Relaxed structures: MgScRhPt

In MgScRhPt, a fraction x of the Sc atoms was replaced by Ti. Every composition used one cell of 16 atoms with 4 of these sites, and the atoms and the lattice relaxed.

MgScRhPt (P-42m), relaxed in HSE06:
{"group": "P-42m", "cell": {"a": 6.435, "c": 6.175}, "sites": [["Mg", "1a", 0, 0, 0], ["Mg", "1b", 0.5, 0.5, 0.5], ["Mg", "2e", 0, 0.5, 0], ["Pt", "4n", 0.2481, 0.2481, 0.2468], ["Rh", "4n", 0.2473, 0.2473, 0.7507], ["Sc", "1c", 0, 0, 0.5], ["Sc", "1d", 0.5, 0.5, 0], ["Sc", "2f", 0, 0.5, 0.5]]}

Mg4Sc3TiRh4Pt4 (P-42m), relaxed in PBEsol:
{"group": "P-42m", "cell": {"a": 6.396, "c": 6.082}, "sites": [["Mg", "1a", 0, 0, 0], ["Mg", "1b", 0.5, 0.5, 0.5], ["Mg", "2e", 0, 0.5, 0], ["Pt", "4n", 0.2454, 0.2454, 0.2486], ["Rh", "4n", 0.2401, 0.2401, 0.7424], ["Sc", "1d", 0.5, 0.5, 0], ["Sc", "2f", 0, 0.5, 0.5], ["Ti", "1c", 0, 0, 0.5]]}

Mg4Sc3TiRh4Pt4 (P-42m), relaxed in HSE06:
{"group": "P-42m", "cell": {"a": 6.399, "c": 6.144}, "sites": [["Mg", "1a", 0, 0, 0], ["Mg", "1b", 0.5, 0.5, 0.5], ["Mg", "2e", 0, 0.5, 0], ["Pt", "4n", 0.2444, 0.2444, 0.2494], ["Rh", "4n", 0.2405, 0.2405, 0.7435], ["Sc", "1d", 0.5, 0.5, 0], ["Sc", "2f", 0, 0.5, 0.5], ["Ti", "1c", 0, 0, 0.5]]}

Mg2ScTiRh2Pt2 (P-42m), relaxed in PBEsol:
{"group": "P-42m", "cell": {"a": 6.364, "c": 6.038}, "sites": [["Mg", "1a", 0, 0, 0], ["Mg", "1b", 0.5, 0.5, 0.5], ["Mg", "2e", 0, 0.5, 0], ["Pt", "4n", 0.2515, 0.2515, 0.2437], ["Rh", "4n", 0.2442, 0.2442, 0.745], ["Sc", "2f", 0, 0.5, 0.5], ["Ti", "1c", 0, 0, 0.5], ["Ti", "1d", 0.5, 0.5, 0]]}

Mg2ScTiRh2Pt2 (P-42m), relaxed in HSE06:
{"group": "P-42m", "cell": {"a": 6.369, "c": 6.081}, "sites": [["Mg", "1a", 0, 0, 0], ["Mg", "1b", 0.5, 0.5, 0.5], ["Mg", "2e", 0, 0.5, 0], ["Pt", "4n", 0.2512, 0.2512, 0.2439], ["Rh", "4n", 0.2445, 0.2445, 0.7459], ["Sc", "2f", 0, 0.5, 0.5], ["Ti", "1c", 0, 0, 0.5], ["Ti", "1d", 0.5, 0.5, 0]]}

Mg4ScTi3Rh4Pt4 (P-42m), unstable to distortion according to a learned potential, relaxed in PBEsol:
{"group": "P-42m", "cell": {"a": 6.348, "c": 5.985}, "sites": [["Mg", "1a", 0, 0, 0], ["Mg", "1b", 0.5, 0.5, 0.5], ["Mg", "2e", 0, 0.5, 0], ["Pt", "4n", 0.2544, 0.2544, 0.2509], ["Rh", "4n", 0.2531, 0.2531, 0.7442], ["Sc", "1c", 0, 0, 0.5], ["Ti", "1d", 0.5, 0.5, 0], ["Ti", "2f", 0, 0.5, 0.5]]}

Mg4ScTi3Rh4Pt4 (P-42m), unstable to distortion according to a learned potential, relaxed in HSE06:
{"group": "P-42m", "cell": {"a": 6.362, "c": 6.007}, "sites": [["Mg", "1a", 0, 0, 0], ["Mg", "1b", 0.5, 0.5, 0.5], ["Mg", "2e", 0, 0.5, 0], ["Pt", "4n", 0.2551, 0.2551, 0.2516], ["Rh", "4n", 0.254, 0.254, 0.745], ["Sc", "1c", 0, 0, 0.5], ["Ti", "1d", 0.5, 0.5, 0], ["Ti", "2f", 0, 0.5, 0.5]]}

MgTiRhPt (P-42m), unstable to distortion according to a learned potential, relaxed in PBEsol:
{"group": "P-42m", "cell": {"a": 6.293, "c": 6.026}, "sites": [["Mg", "1a", 0, 0, 0], ["Mg", "1b", 0.5, 0.5, 0.5], ["Mg", "2e", 0, 0.5, 0], ["Pt", "4n", 0.2556, 0.2556, 0.2466], ["Rh", "4n", 0.2419, 0.2419, 0.7315], ["Ti", "1c", 0, 0, 0.5], ["Ti", "1d", 0.5, 0.5, 0], ["Ti", "2f", 0, 0.5, 0.5]]}

MgTiRhPt (P-42m), unstable to distortion according to a learned potential, relaxed in HSE06:
{"group": "P-42m", "cell": {"a": 6.31, "c": 6.032}, "sites": [["Mg", "1a", 0, 0, 0], ["Mg", "1b", 0.5, 0.5, 0.5], ["Mg", "2e", 0, 0.5, 0], ["Pt", "4n", 0.2557, 0.2557, 0.2471], ["Rh", "4n", 0.2421, 0.2421, 0.7311], ["Ti", "1c", 0, 0, 0.5], ["Ti", "1d", 0.5, 0.5, 0], ["Ti", "2f", 0, 0.5, 0.5]]}
